Crystal record: MgZrTa2O8 (Cm)

This crystal was built from CdZrTa2O8 (Cm; itself made from LaTaO4 by substitution) by replacing Cd by Mg.

How was it computed?
PBE: plane-wave DFT (Quantum ESPRESSO), gave the structure
HSE06@PBE: hybrid DFT (GPAW), at the PBE geometry
SevenNet-0+D3(BJ): machine-learned potential, relaxed for itself

Computing times, on virtual CPUs of a shared server
Method | k-points | One run
PBE (Quantum ESPRESSO) | 6×6×4 | 4.1 min on 8 CPUs
HSE06@PBE (GPAW) | 4×4×3 | not given
SevenNet-0+D3(BJ) | n/a | under 1 s on 1 CPU
One run is the wall time to compute the 12-atom cell from scratch, at fixed geometry with those k-points, plus any analysis of its bands, orbitals and charges, which differs between methods.

A machine-learned potential finds that this structure, once disturbed, distorts and gains at least 18 meV per atom.

What does the calculation predict?
Method | Band gap (eV) | Formation energy (eV/atom) | Volume per atom (Å³) | Bulk modulus (GPa)
PBE | 3.31 | −2.882 | 13.00 | n/a
HSE06@PBE | 5.14 | n/a | n/a | n/a
SevenNet-0+D3(BJ) | n/a | −2.925 | 12.69 | 97

In PBE the gap is indirect; the valence edge is mainly O p; the conduction edge is mainly Ta d. Local-orbital PBE in the program CP2K has no result, as its relaxation didn't settle in 14 steps.

What is known of its stability?
At 0 K, SevenNet-0+D3(BJ) finds no imaginary vibration in a supercell of 24 atoms.

Where are the atoms?
The crystal is monoclinic (Cm). Its primitive cell in POSCAR format:
MgZrTa2O8
1.0
7.9575 -1.8679 -0.1763
7.9575 1.8679 -0.1763
-0.1097 0 5.2495
O Zr Mg Ta
8 1 1 2
Direct
0.1063 0.1063 0.8364
0.8896 0.8896 0.3082
0.5097 0.5097 0.0344
0.4907 0.4907 0.5276
0.2902 0.2902 0.4286
0.7136 0.7136 0.9437
0.3369 0.3369 0.9057
0.6677 0.6677 0.4608
0.7849 0.7849 0.629
0.2115 0.2115 0.1087
0.412 0.412 0.2113
0.5868 0.5868 0.7387